Crystal record: Ru3CuAl2 (P3m1)

This crystal was derived from Ag3CuAl2 (P3m1; itself made from Ag by substitution) by replacing Ag by Ru.

We optimised the atoms and lattice with plane-wave r2SCAN in our DFT code, keeping the symmetry. For comparison we relaxed it with PBEsol (our DFT code).

Computing times, on virtual CPUs of a shared Intel Xeon server
Method | k-points | One run
r2SCAN (our DFT code) | 14×14×3 | 1.7 min on 1 CPU
PBEsol (our DFT code) | 14×14×3 | 67 s on 1 CPU
r2SCAN-L (VASP) | 14×14×3 | not given
r2SCAN+SOC (our DFT code) | 14×14×3 | 3.9 min on 1 CPU
HSE06 (our DFT code) | 11×11×3 | 1.9 min on 4 CPUs
HSE12s+SOC (our DFT code) | 11×11×3 | 5.5 min on 12 CPUs
One run is the wall time to compute the 6-atom cell from scratch, at fixed geometry with those k-points, plus any analysis of its bands, orbitals and charges, which differs between methods.

The plasma energy is the unscreened one, from the bands' slopes on the Fermi surface, which was sampled on a fine grid of its own, and not on the k-mesh. It is not the plasmon's energy, which is shifted by transitions between bands. Among metals that have been measured, Drude fits to optical data mostly come within 10% of such values for simple and noble metals. They are up to about 40% lower for transition metals and their compounds, and lower still for strongly correlated ones. The mean over directions is a root mean square. The resistivity is only the part that phonons cause in a perfect, ordered crystal, by the Boltzmann equation with harmonic phonons and no thermal expansion. In tests, half of 74 compounds measured 1.1 to 2 times r2SCAN's value, or 1.2 to 2.1 times PBEsol's, in part from their defects. A quarter measured more, carbides often several times as much, and a few about a third less than was computed. With a mean free path under about 3 nm a real metal's resistivity begins to saturate. That is left out, and may be why PBEsol puts titanium's and vanadium's about 25% high. Vanadium's is 60% high in r2SCAN, which makes its coupling too strong. The mean over directions is the inverse of the mean conductivity, and is near a polycrystal's value.

data_Ru3CuAl2
_symmetry_space_group_name_H-M 'P3m1'
_symmetry_Int_Tables_number 156
_cell_length_a 2.749
_cell_length_b 2.749
_cell_length_c 12.593
_cell_angle_alpha 90
_cell_angle_beta 90
_cell_angle_gamma 120
loop_
_atom_site_label
_atom_site_fract_x
_atom_site_fract_y
_atom_site_fract_z
Al1 0 0 0.4085
Al2 0.3333 0.6667 0.5944
Cu1 0.3333 0.6667 0.9164
Ru1 0 0 0.0845
Ru2 0.3333 0.6667 0.2461
Ru3 0 0 0.7501

At 0 K, r2SCAN finds no imaginary vibration in a supercell of 300 atoms.

Property | Method and value
Formation energy (eV/atom) | r2SCAN gives 0.005, PBEsol gives 0.030
Volume per atom (Å³) | r2SCAN gives 13.74, PBEsol gives 13.61
Resistivity from phonons at 300 K (mean over directions), in μΩ cm | r2SCAN gives 56.7, PBEsol gives 50.1
Drude plasma energy (mean over directions), in eV | r2SCAN gives 4.31, PBEsol gives 4.21

It has no band gap in r2SCAN, and the states at the Fermi level are mainly Ru d. It has none in HSE06 or HSE12s+SOC either.